Relaxed structures: CaSn2Sb

One point defect at a time was put into CaSn2Sb: Sn interstitial; O interstitial. The perfect cell has 32 atoms. Its lattice was held, and the atoms relaxed.

A neutral Sn interstitial in CaSn2Sb (P4/mmm), 32-atom cell, relaxed in r2SCAN:
33
Lattice="0 0 10.0515 9.2808 0 5.0257 0 9.2808 5.0257" pbc="T T T"
Sn 2.303 0.151 2.284
Ca 4.618 4.634 5.2
Sb 2.303 7 5.25
Sb 2.303 2.045 5.613
Sn 9.032 2.211 7.341
Sn 4.688 2.165 7.507
Sn 7.052 4.516 7.532
Sn 2.303 4.569 7.526
Sn 4.779 6.902 7.568
Sb 2.303 7.024 9.352
Sb 7.177 2.248 9.798
Sb 2.303 2.169 9.914
Ca 4.628 4.444 9.887
Ca 0.066 9.176 10.03
Ca 4.54 9.176 10.03
Ca 9.07 9.197 10.076
Ca 9.268 4.634 10.226
Sb 6.697 6.839 10.323
Sn 2.303 6.008 12.009
Sn 4.855 2.211 12.367
Sn 9.198 2.165 12.533
Sn 6.835 4.516 12.557
Sn 9.108 6.902 12.593
Sn 6.914 9.215 12.555
Sn 4.928 6.878 12.824
Sn 2.303 9.059 12.852
Sn 2.303 3.374 13.052
Sb 6.71 2.248 14.824
Ca 9.259 4.444 14.913
Ca 4.817 9.197 15.102
Sb 7.19 6.839 15.348
Sn 6.973 9.215 17.581
Sn 8.958 6.878 17.85

A neutral Sn interstitial in CaSn2Sb (P4/mmm), 32-atom cell, relaxed in PBEsol:
33
Lattice="0 0 9.8923 9.1932 0 4.9461 0 9.1932 4.9461" pbc="T T T"
Sn 2.281 0.13 2.318
Ca 0.048 4.522 5
Ca 4.514 4.522 5
Sb 2.281 6.909 5.109
Sb 2.281 2.03 5.438
Sn 8.858 2.178 7.315
Sn 2.281 4.513 7.41
Sn 6.846 4.497 7.429
Sn 4.656 6.84 7.383
Sn 4.629 2.175 7.45
Sb 2.281 6.99 9.322
Sb 2.281 2.128 9.736
Sb 6.97 2.265 9.797
Ca 0.054 4.494 9.848
Ca 4.508 4.494 9.848
Ca 4.581 9.101 9.895
Ca 9.048 9.109 9.905
Sb 6.768 6.752 10.02
Sn 2.281 5.909 11.992
Sn 4.898 2.178 12.261
Sn 9.099 6.84 12.329
Sn 9.127 2.175 12.396
Sn 6.91 4.497 12.375
Sn 6.869 9.117 12.374
Sn 4.926 6.833 12.514
Sn 2.281 8.952 12.533
Sn 2.281 3.242 12.678
Sb 6.786 2.265 14.743
Ca 9.175 9.101 14.841
Ca 4.708 9.109 14.851
Sb 6.988 6.752 14.966
Sn 6.887 9.117 17.32
Sn 8.829 6.833 17.46

A neutral O interstitial in CaSn2Sb (P4/mmm), 32-atom cell, relaxed in r2SCAN:
33
Lattice="0 0 10.0515 9.2808 0 5.0257 0 9.2808 5.0257" pbc="T T T"
Sn -0.001 2.32 2.545
O 3.99 2.32 4.493
Sb 2.305 6.881 5
Ca 4.568 0.211 5.074
Ca 4.568 4.429 5.074
Sb 1.939 2.32 5.302
Sb 7.136 2.32 5.294
Sn 2.278 0.181 7.531
Sn 2.278 4.459 7.531
Sn 6.949 4.758 7.53
Sn 0.02 6.933 7.523
Sn 4.559 6.964 7.534
Sn 2.242 9.188 7.521
Sn 4.822 2.32 7.691
Sb 2.303 2.32 9.979
Sb 6.938 2.32 9.965
Ca 0.039 4.68 10.026
Sb 2.305 7.041 10.026
Sb 6.863 7.1 10.022
Ca 4.608 4.703 10.054
Ca 9.12 4.737 10.074
Sn 4.59 2.32 12.465
Sn 2.242 4.733 12.547
Sn 0.02 6.988 12.549
Sn 6.837 0.023 12.625
Sn 9.043 2.32 12.628
Sn 6.837 4.617 12.625
Sn 4.559 6.957 12.56
Sn 6.949 9.163 12.555
Sb 6.863 6.821 15.048
Ca 0.039 9.242 15.051
Ca 4.608 9.219 15.08
Ca 9.12 9.184 15.099

A neutral O interstitial in CaSn2Sb (P4/mmm), 32-atom cell, relaxed in PBEsol:
33
Lattice="0 0 9.8923 9.1932 0 4.9461 0 9.1932 4.9461" pbc="T T T"
O 4.079 2.298 4.514
Sb 2.281 6.844 4.947
Ca 0.014 9.136 4.942
Ca 4.542 0.131 4.962
Ca 4.542 4.466 4.962
Sb 1.983 2.298 5.126
Sb 7.05 2.298 5.09
Sn 2.253 0.073 7.413
Sn 9.149 2.298 7.413
Sn 2.253 4.524 7.413
Sn 6.854 4.657 7.428
Sn 4.515 6.9 7.435
Sn 2.219 9.182 7.418
Sn 4.652 2.298 7.527
Sb 2.244 2.298 9.819
Sb 6.872 2.298 9.818
Ca 4.545 4.636 9.909
Ca 0.014 4.654 9.888
Ca 9.078 4.674 9.912
Sb 2.281 6.946 9.894
Sb 6.808 6.959 9.897
Sn 4.547 2.298 12.257
Sn 6.814 0.019 12.396
Sn 9.022 2.298 12.411
Sn 2.219 4.608 12.364
Sn 6.814 4.578 12.396
Sn 4.515 6.889 12.382
Sn 9.167 6.885 12.371
Sn 6.854 9.133 12.374
Sb 6.808 6.831 14.843
Ca 9.078 9.116 14.859
Ca 4.545 9.154 14.855
Sn 9.167 6.905 17.317
